Relaxed structures: Hf5ZrRu6

One point defect at a time was put into Hf5ZrRu6: Hf vacancy (site 1 of 3); Ru-on-Hf antisite (site 2 of 3); Zr-on-Hf antisite (site 3 of 3). The perfect cell has 36 atoms. Its lattice was held, and the atoms relaxed.

Hf5ZrRu6 (Cmmm), relaxed in PBEsol:
{"group": "Cmmm", "cell": {"a": 4.542, "b": 13.638, "c": 6.421}, "sites": [["Hf", "2a", 0, 0, 0], ["Hf", "4i", 0, 0.3333, 0], ["Hf", "4j", 0, 0.3328, 0.5], ["Ru", "4l", 0, 0.5, 0.2491], ["Ru", "8n", 0, 0.167, 0.2495], ["Zr", "2d", 0, 0, 0.5]]}

A neutral Hf vacancy (site 1 of 3) in Hf5ZrRu6 (Cmmm), 36-atom cell, relaxed in r2SCAN:
{"group": "C2/m", "cell": {"a": 13.713, "b": 13.732, "c": 7.919, "beta": 125.2}, "sites": [["Hf", "4g", 0, 0.3328, 0], ["Hf", "4h", 0, 0.1669, 0.5], ["Hf", "4i", 0.1693, 0.5, 0.3327], ["Hf", "8j", 0.162, 0.1619, 0.3243], ["Hf", "8j", 0.1673, 0.3329, 0.8339], ["Ru", "4i", 0.0835, 0.5, 0.9178], ["Ru", "4i", 0.0865, 0, 0.4278], ["Ru", "4i", 0.2455, 0.5, 0.7428], ["Ru", "8j", 0.0845, 0.3326, 0.4166], ["Ru", "8j", 0.0846, 0.171, 0.9153], ["Ru", "8j", 0.2499, 0.3329, 0.2512], ["Zr", "2d", 0, 0.5, 0.5], ["Zr", "4i", 0.1581, 0, 0.8398]]}

A neutral Hf vacancy (site 1 of 3) in Hf5ZrRu6 (Cmmm), 36-atom cell, relaxed in PBEsol:
{"group": "C2/m", "cell": {"a": 13.621, "b": 13.638, "c": 7.865, "beta": 125.25}, "sites": [["Hf", "4g", 0, 0.3328, 0], ["Hf", "4h", 0, 0.1667, 0.5], ["Hf", "4i", 0.1692, 0.5, 0.3329], ["Hf", "8j", 0.1621, 0.1619, 0.3244], ["Hf", "8j", 0.1673, 0.333, 0.8339], ["Ru", "4i", 0.0836, 0.5, 0.9176], ["Ru", "4i", 0.086, 0, 0.4263], ["Ru", "4i", 0.2462, 0.5, 0.7439], ["Ru", "8j", 0.0844, 0.1703, 0.9155], ["Ru", "8j", 0.0844, 0.3326, 0.4166], ["Ru", "8j", 0.25, 0.333, 0.2512], ["Zr", "2d", 0, 0.5, 0.5], ["Zr", "4i", 0.1586, 0, 0.8397]]}

A neutral Ru-on-Hf antisite (site 2 of 3) in Hf5ZrRu6 (Cmmm), 36-atom cell, relaxed in r2SCAN:
36
Lattice="-4.5765 0 6.4633 2.2882 -6.8659 6.4633 2.2882 6.8659 6.4633" pbc="T T T"
Zr 0 -0.003 3.232
Ru 0.035 -2.296 4.831
Ru -2.288 0.034 4.846
Ru 0.001 2.294 4.86
Hf -0.05 -4.524 6.457
Ru -2.288 -2.278 6.463
Hf -4.52 -0.058 6.469
Hf -0.056 -0.058 6.458
Hf -0.003 4.578 6.508
Ru 2.288 -4.572 8.066
Ru 0.036 -2.296 8.075
Ru -2.289 0.034 8.08
Ru 2.287 -0.001 8.063
Ru 0 2.294 8.083
Ru 2.253 4.57 8.095
Hf -2.281 -2.297 9.554
Hf -0.001 -4.564 9.683
Hf 2.288 -2.297 9.695
Zr -0.001 -0.007 9.682
Hf -2.288 2.302 9.707
Hf 2.288 2.297 9.695
Hf -0.007 4.569 9.836
Ru -2.288 -4.572 11.306
Ru 0 -2.293 11.304
Ru -2.289 0.001 11.311
Ru 2.29 -0.001 11.326
Ru 0 2.263 11.31
Ru -2.324 4.57 11.315
Hf 0 -4.574 12.927
Hf -2.286 -2.288 12.882
Hf 0 0 12.927
Hf -2.239 2.342 12.933
Ru 0 -2.293 14.549
Ru 2.289 0.001 14.542
Ru 0 2.263 14.543
Zr 0.001 -0.007 16.171

A neutral Ru-on-Hf antisite (site 2 of 3) in Hf5ZrRu6 (Cmmm), 36-atom cell, relaxed in PBEsol:
36
Lattice="-4.5421 0 6.4208 2.2711 -6.8189 6.4208 2.2711 6.8189 6.4208" pbc="T T T"
Zr 0 -0.003 3.21
Ru 0.036 -2.279 4.798
Ru -2.271 0.035 4.814
Ru 0.001 2.278 4.829
Ru -2.271 -2.262 6.421
Hf -4.487 -0.057 6.428
Hf -0.056 -0.057 6.414
Hf -0.003 4.547 6.466
Ru 2.27 -4.54 8.013
Ru 0.038 -2.279 8.022
Ru -2.271 0.035 8.028
Ru 2.269 -0.002 8.011
Ru 0 2.277 8.032
Ru 2.235 4.539 8.043
Hf -2.263 -2.28 9.489
Hf -0.001 -4.533 9.617
Hf 2.271 -2.281 9.631
Zr -0.002 -0.008 9.616
Hf -2.27 2.286 9.645
Hf 2.271 2.28 9.631
Hf -0.008 4.539 9.773
Ru -2.271 -4.541 11.231
Ru 0.001 -2.277 11.228
Ru -2.272 0.001 11.235
Ru -0.001 2.246 11.236
Ru -2.309 4.54 11.241
Ru 2.273 -0.002 11.251
Hf 0 -4.542 12.842
Hf -2.268 -2.272 12.797
Hf 0 -0.001 12.842
Hf -2.221 2.326 12.849
Hf 2.221 2.326 12.835
Ru 2.272 0.001 14.448
Ru 0.001 2.246 14.447
Ru -0.001 -2.277 14.456
Zr 0.002 -0.008 16.067

A neutral Zr-on-Hf antisite (site 3 of 3) in Hf5ZrRu6 (Cmmm), 36-atom cell, relaxed in r2SCAN:
36
Lattice="-4.5765 0 6.4633 2.2882 -6.8659 6.4633 2.2882 6.8659 6.4633" pbc="T T T"
Hf 0 0 0
Zr -0.004 0.004 3.231
Ru -0.006 -2.295 4.855
Ru -2.288 0 4.854
Ru 0 2.294 4.852
Hf 0 -4.577 6.463
Hf 2.288 -2.289 6.471
Hf 0 0 6.463
Hf -2.288 2.289 6.464
Hf 2.288 2.289 6.463
Hf 0 4.577 6.463
Ru 2.288 -4.571 8.076
Ru 0.006 -2.295 8.072
Ru -2.288 0.006 8.068
Ru 2.288 0 8.073
Ru 0 2.294 8.075
Ru 2.282 4.571 8.07
Hf 0.004 -4.573 9.695
Zr -2.288 -2.297 9.695
Hf 2.288 -2.297 9.697
Zr 0.004 0.004 9.695
Hf -2.288 2.297 9.695
Hf 2.284 2.293 9.695
Hf 0 4.569 9.693
Ru -2.288 -4.577 11.32
Ru 0.006 -2.295 11.32
Ru -2.288 0.006 11.322
Ru 2.288 0 11.318
Ru 0 2.294 11.314
Ru -2.288 4.572 11.314
Hf 0 0 12.927
Hf 0 4.577 12.919
Ru 0 -2.294 14.54
Ru 2.288 0 14.535
Ru 0 2.289 14.534
Zr 0 0 16.158

A neutral Zr-on-Hf antisite (site 3 of 3) in Hf5ZrRu6 (Cmmm), 36-atom cell, relaxed in PBEsol:
36
Lattice="-4.5421 0 6.4208 2.2711 -6.8189 6.4208 2.2711 6.8189 6.4208" pbc="T T T"
Hf 0 0 0
Zr -0.003 0.003 3.21
Ru -0.005 -2.278 4.822
Ru -2.271 0 4.821
Ru 0 2.278 4.82
Hf 0 -4.546 6.421
Hf 2.271 -2.273 6.427
Hf 0 0 6.421
Hf -2.271 2.273 6.421
Hf 2.271 2.273 6.421
Hf 0 4.546 6.421
Ru 2.271 -4.541 8.023
Ru 0.005 -2.278 8.02
Ru -2.271 0.005 8.017
Ru 2.271 0 8.021
Ru 0 2.278 8.022
Ru 2.266 4.541 8.018
Hf 0.004 -4.542 9.631
Zr -2.271 -2.28 9.631
Hf 2.271 -2.28 9.633
Zr 0.003 0.003 9.632
Hf -2.271 2.28 9.631
Hf 2.267 2.277 9.631
Hf 0 4.539 9.63
Ru -2.271 -4.546 11.244
Ru 0.005 -2.278 11.244
Ru -2.271 0.005 11.246
Ru 2.271 0 11.243
Ru 0 2.278 11.239
Ru -2.271 4.541 11.239
Hf 0 0 12.842
Hf 0 4.546 12.835
Ru 0 -2.278 14.444
Ru 2.271 0 14.441
Ru 0 2.273 14.439
Zr 0 0 16.052
